Relaxed structures: Ni3AgCu2Sn2

In Ni3AgCu2Sn2, one Ag atom in 4 was replaced by Zn, Pt or Au. All runs used one cell of 32 atoms, in which the atoms and the lattice relaxed.

Ni3AgCu2Sn2 (P-4m2), relaxed in r2SCAN:
{"group": "P-4m2", "cell": {"a": 3.927, "c": 7.243}, "sites": [["Ag", "1d", 0, 0, 0.5], ["Cu", "2g", 0, 0.5, 0.2331], ["Ni", "1a", 0, 0, 0], ["Ni", "1b", 0.5, 0.5, 0], ["Ni", "1c", 0.5, 0.5, 0.5], ["Sn", "2g", 0, 0.5, 0.7684]]}

Ni3AgCu2Sn2 (P-4m2), relaxed in PBEsol:
{"group": "P-4m2", "cell": {"a": 3.896, "c": 7.245}, "sites": [["Ag", "1d", 0, 0, 0.5], ["Cu", "2g", 0, 0.5, 0.2343], ["Ni", "1a", 0, 0, 0], ["Ni", "1b", 0.5, 0.5, 0], ["Ni", "1c", 0.5, 0.5, 0.5], ["Sn", "2g", 0, 0.5, 0.7675]]}

Ni3AgCu2Sn2 (P-4m2), relaxed in r2SCAN+SOC:
{"group": "P-4m2", "cell": {"a": 3.929, "c": 7.231}, "sites": [["Ag", "1d", 0, 0, 0.5], ["Cu", "2g", 0, 0.5, 0.2333], ["Ni", "1a", 0, 0, 0], ["Ni", "1b", 0.5, 0.5, 0], ["Ni", "1c", 0.5, 0.5, 0.5], ["Sn", "2g", 0, 0.5, 0.7684]]}

Ni3AgCu2Sn2 (P-4m2), relaxed in HSE06 (doubtful: it relaxed to a cell whose proportions differ from the given one's by over 8%):
{"group": "P-4m2", "cell": {"a": 4.072, "c": 6.805}, "sites": [["Ag", "1d", 0, 0, 0.5], ["Cu", "2g", 0, 0.5, 0.2335], ["Ni", "1a", 0, 0, 0], ["Ni", "1b", 0.5, 0.5, 0], ["Ni", "1c", 0.5, 0.5, 0.5], ["Sn", "2g", 0, 0.5, 0.772]]}

Zn substituting for Ag in Ni3AgCu2Sn2 (P-4m2), 1 in 4, relaxed in r2SCAN:
{"group": "I-4m2", "cell": {"a": 7.727, "c": 14.861}, "sites": [["Ag", "2b", 0, 0, 0.5], ["Ag", "4f", 0, 0.5, 0.0011], ["Cu", "8i", 0, 0.2472, 0.8683], ["Cu", "8i", 0, 0.2498, 0.3671], ["Ni", "2c", 0, 0.5, 0.25], ["Ni", "2d", 0, 0.5, 0.75], ["Ni", "4e", 0, 0, 0.2518], ["Ni", "8g", 0.2378, 0.2378, 0], ["Ni", "8h", 0.2486, 0.2514, 0.75], ["Sn", "8i", 0, 0.2484, 0.1351], ["Sn", "8i", 0, 0.2512, 0.6328], ["Zn", "2a", 0, 0, 0]]}

Zn substituting for Ag in Ni3AgCu2Sn2 (P-4m2), 1 in 4, relaxed in PBEsol:
{"group": "I-4m2", "cell": {"a": 7.669, "c": 14.864}, "sites": [["Ag", "2b", 0, 0, 0.5], ["Ag", "4f", 0, 0.5, 0.0009], ["Cu", "8i", 0, 0.2473, 0.8687], ["Cu", "8i", 0, 0.2497, 0.3677], ["Ni", "2c", 0, 0.5, 0.25], ["Ni", "2d", 0, 0.5, 0.75], ["Ni", "4e", 0, 0, 0.2516], ["Ni", "8g", 0.2386, 0.2386, 0], ["Ni", "8h", 0.2487, 0.2513, 0.75], ["Sn", "8i", 0, 0.2488, 0.1347], ["Sn", "8i", 0, 0.2511, 0.6324], ["Zn", "2a", 0, 0, 0]]}

Zn substituting for Ag in Ni3AgCu2Sn2 (P-4m2), 1 in 4, relaxed in r2SCAN+SOC:
{"group": "I-4m2", "cell": {"a": 7.709, "c": 14.917}, "sites": [["Ag", "2b", 0, 0, 0.5], ["Ag", "4f", 0, 0.5, 0.001], ["Cu", "8i", 0, 0.2474, 0.8684], ["Cu", "8i", 0, 0.2497, 0.3673], ["Ni", "2c", 0, 0.5, 0.25], ["Ni", "2d", 0, 0.5, 0.75], ["Ni", "4e", 0, 0, 0.2517], ["Ni", "8g", 0.2376, 0.2376, 0], ["Ni", "8h", 0.2487, 0.2513, 0.75], ["Sn", "8i", 0, 0.2485, 0.135], ["Sn", "8i", 0, 0.251, 0.6328], ["Zn", "2a", 0, 0, 0]]}

Zn substituting for Ag in Ni3AgCu2Sn2 (P-4m2), 1 in 4, relaxed in HSE06:
{"group": "I-4m2", "cell": {"a": 7.93, "c": 14.261}, "sites": [["Ag", "2b", 0, 0, 0.5], ["Ag", "4f", 0, 0.5, 0.0005], ["Cu", "8i", 0, 0.2468, 0.868], ["Cu", "8i", 0, 0.25, 0.368], ["Ni", "2c", 0, 0.5, 0.25], ["Ni", "2d", 0, 0.5, 0.75], ["Ni", "4e", 0, 0, 0.2523], ["Ni", "8g", 0.238, 0.238, 0], ["Ni", "8h", 0.2485, 0.2515, 0.75], ["Sn", "8i", 0, 0.249, 0.1367], ["Sn", "8i", 0, 0.2508, 0.6341], ["Zn", "2a", 0, 0, 0]]}

Pt substituting for Ag in Ni3AgCu2Sn2 (P-4m2), 1 in 4, relaxed in r2SCAN:
{"group": "I-4m2", "cell": {"a": 7.842, "c": 14.437}, "sites": [["Ag", "2b", 0, 0, 0.5], ["Ag", "4f", 0, 0.5, 0.0006], ["Cu", "8i", 0, 0.2504, 0.8684], ["Cu", "8i", 0, 0.2515, 0.3667], ["Ni", "2c", 0, 0.5, 0.25], ["Ni", "2d", 0, 0.5, 0.75], ["Ni", "4e", 0, 0, 0.2509], ["Ni", "8g", 0.2497, 0.2497, 0.5], ["Ni", "8h", 0.2486, 0.2514, 0.25], ["Pt", "2a", 0, 0, 0], ["Sn", "8i", 0, 0.2459, 0.1321], ["Sn", "8i", 0, 0.2502, 0.6346]]}

Pt substituting for Ag in Ni3AgCu2Sn2 (P-4m2), 1 in 4, relaxed in PBEsol:
{"group": "I-4m2", "cell": {"a": 7.78, "c": 14.453}, "sites": [["Ag", "2b", 0, 0, 0.5], ["Ag", "4f", 0, 0.5, 0.0006], ["Cu", "8i", 0, 0.2504, 0.869], ["Cu", "8i", 0, 0.2513, 0.3672], ["Ni", "2c", 0, 0.5, 0.25], ["Ni", "2d", 0, 0.5, 0.75], ["Ni", "4e", 0, 0, 0.2507], ["Ni", "8g", 0.2497, 0.2497, 0.5], ["Ni", "8h", 0.2489, 0.2511, 0.25], ["Pt", "2a", 0, 0, 0], ["Sn", "8i", 0, 0.2466, 0.1319], ["Sn", "8i", 0, 0.2502, 0.6341]]}

Pt substituting for Ag in Ni3AgCu2Sn2 (P-4m2), 1 in 4, relaxed in r2SCAN+SOC:
{"group": "I-4m2", "cell": {"a": 7.834, "c": 14.456}, "sites": [["Ag", "2b", 0, 0, 0.5], ["Ag", "4f", 0, 0.5, 0.0007], ["Cu", "8i", 0, 0.2503, 0.8686], ["Cu", "8i", 0, 0.2516, 0.3667], ["Ni", "2c", 0, 0.5, 0.25], ["Ni", "2d", 0, 0.5, 0.75], ["Ni", "4e", 0, 0, 0.251], ["Ni", "8g", 0.2499, 0.2499, 0.5], ["Ni", "8h", 0.2486, 0.2514, 0.25], ["Pt", "2a", 0, 0, 0], ["Sn", "8i", 0, 0.2459, 0.1321], ["Sn", "8i", 0, 0.2503, 0.6345]]}

Pt substituting for Ag in Ni3AgCu2Sn2 (P-4m2), 1 in 4, relaxed in HSE06 (doubtful: it relaxed to a cell whose proportions differ from the given one's by over 8%):
{"group": "I-4m2", "cell": {"a": 8.165, "c": 13.449}, "sites": [["Ag", "2b", 0, 0, 0.5], ["Ag", "4f", 0, 0.5, 0.0005], ["Cu", "8i", 0, 0.2502, 0.8682], ["Cu", "8i", 0, 0.2508, 0.3671], ["Ni", "2c", 0, 0.5, 0.25], ["Ni", "2d", 0, 0.5, 0.75], ["Ni", "4e", 0, 0, 0.2511], ["Ni", "8g", 0.249, 0.249, 0.5], ["Ni", "8h", 0.2467, 0.2533, 0.25], ["Pt", "2a", 0, 0, 0], ["Sn", "8i", 0, 0.2449, 0.1326], ["Sn", "8i", 0, 0.2509, 0.6372]]}

Au substituting for Ag in Ni3AgCu2Sn2 (P-4m2), 1 in 4, relaxed in r2SCAN:
{"group": "I-4m2", "cell": {"a": 7.84, "c": 14.546}, "sites": [["Ag", "2b", 0, 0, 0.5], ["Ag", "4f", 0, 0.5, 0.0006], ["Au", "2a", 0, 0, 0], ["Cu", "8i", 0, 0.2503, 0.3668], ["Cu", "8i", 0, 0.2504, 0.8665], ["Ni", "2c", 0, 0.5, 0.25], ["Ni", "2d", 0, 0.5, 0.75], ["Ni", "4e", 0, 0, 0.2512], ["Ni", "8g", 0.2491, 0.2491, 0], ["Ni", "8h", 0.2497, 0.2503, 0.75], ["Sn", "8i", 0, 0.2496, 0.1349], ["Sn", "8i", 0, 0.2504, 0.6338]]}

Au substituting for Ag in Ni3AgCu2Sn2 (P-4m2), 1 in 4, relaxed in PBEsol:
{"group": "I-4m2", "cell": {"a": 7.705, "c": 14.827}, "sites": [["Ag", "2b", 0, 0, 0.5], ["Ag", "4f", 0, 0.5, 0.0005], ["Au", "2a", 0, 0, 0], ["Cu", "8i", 0, 0.2501, 0.3674], ["Cu", "8i", 0, 0.2504, 0.8673], ["Ni", "2c", 0, 0.5, 0.25], ["Ni", "2d", 0, 0.5, 0.75], ["Ni", "4e", 0, 0, 0.2508], ["Ni", "8g", 0.2493, 0.2493, 0], ["Ni", "8h", 0.2496, 0.2504, 0.75], ["Sn", "8i", 0, 0.25, 0.1342], ["Sn", "8i", 0, 0.2503, 0.6332]]}

Au substituting for Ag in Ni3AgCu2Sn2 (P-4m2), 1 in 4, relaxed in r2SCAN+SOC:
{"group": "I-4m2", "cell": {"a": 7.84, "c": 14.541}, "sites": [["Ag", "2b", 0, 0, 0.5], ["Ag", "4f", 0, 0.5, 0.0007], ["Au", "2a", 0, 0, 0], ["Cu", "8i", 0, 0.2503, 0.8667], ["Cu", "8i", 0, 0.2504, 0.3669], ["Ni", "2c", 0, 0.5, 0.25], ["Ni", "2d", 0, 0.5, 0.75], ["Ni", "4e", 0, 0, 0.2513], ["Ni", "8g", 0.2488, 0.2488, 0], ["Ni", "8h", 0.2497, 0.2503, 0.75], ["Sn", "8i", 0, 0.2494, 0.1349], ["Sn", "8i", 0, 0.2505, 0.6338]]}

Au substituting for Ag in Ni3AgCu2Sn2 (P-4m2), 1 in 4, relaxed in HSE06 (doubtful: it relaxed to a cell whose proportions differ from the given one's by over 8%):
{"group": "I-4m2", "cell": {"a": 8.097, "c": 13.766}, "sites": [["Ag", "2b", 0, 0, 0.5], ["Ag", "4f", 0, 0.5, 0.0006], ["Au", "2a", 0, 0, 0], ["Cu", "8i", 0, 0.2502, 0.8669], ["Cu", "8i", 0, 0.2503, 0.3672], ["Ni", "2c", 0, 0.5, 0.25], ["Ni", "2d", 0, 0.5, 0.75], ["Ni", "4e", 0, 0, 0.2516], ["Ni", "8g", 0.2495, 0.2495, 0], ["Ni", "8h", 0.2497, 0.2503, 0.25], ["Sn", "8i", 0, 0.2491, 0.1361], ["Sn", "8i", 0, 0.2506, 0.6356]]}
